Computed properties of FePd3B4 (Cm)

This crystal was derived from FeNi3B4 (Cm; itself made from NiB by substitution) by replacing Ni by Pd.

We optimised the atoms and lattice with plane-wave PBEsol in VASP, keeping the symmetry. For comparison we relaxed it with the machine-learned potential MACE-MPA-0.

Computing times, on virtual CPUs of a shared server
Method | k-points | One run
PBEsol (VASP) | 10×10×11 | 2.2 min on 4 CPUs
MACE-MPA-0 | n/a | under 1 s on 1 CPU
One run is the wall time to compute the 8-atom cell from scratch, at fixed geometry with those k-points, plus any analysis of its bands, orbitals and charges, which differs between methods.

An atom moved by 1.0 Å as the cell relaxed, so its bonds may not be those that it was built with. The density of states is a broadened average over interpolated bands, and can be 20% or more from the value at the Fermi level itself. The properties listed below are for a state with no moment on Fe.

The crystal is monoclinic (Cm). Its primitive cell in extended XYZ format, in Å:
8
Lattice="-3.1645 1.0626 -3.2336 3.1645 1.0626 -3.2336 0 -3.9037 -0.0088" pbc="T T T"
B 1.639 -2.733 -2.471
B 0 -2.819 -1.954
B -1.639 -2.733 -2.471
B 0 1.229 -5.866
Fe 0 -0.703 -6.467
Pd 1.396 -0.772 -1.448
Pd 0 -1.714 -3.788
Pd -1.396 -0.772 -1.448

Method | Formation energy (eV/atom) | Volume per atom (Å³) | Bulk modulus (GPa) | Density of states at E_F (states/eV per atom)
PBEsol | −0.116 | 9.99 | n/a | 0.31
MACE-MPA-0 | −0.031 | 10.23 | 193 | n/a

It has no band gap in PBEsol, and the states at the Fermi level are mainly Pd d and Fe d.

At 0 K, MACE-MPA-0 finds it unstable, with imaginary vibration in a supercell of 64 atoms (down to 27i cm⁻¹).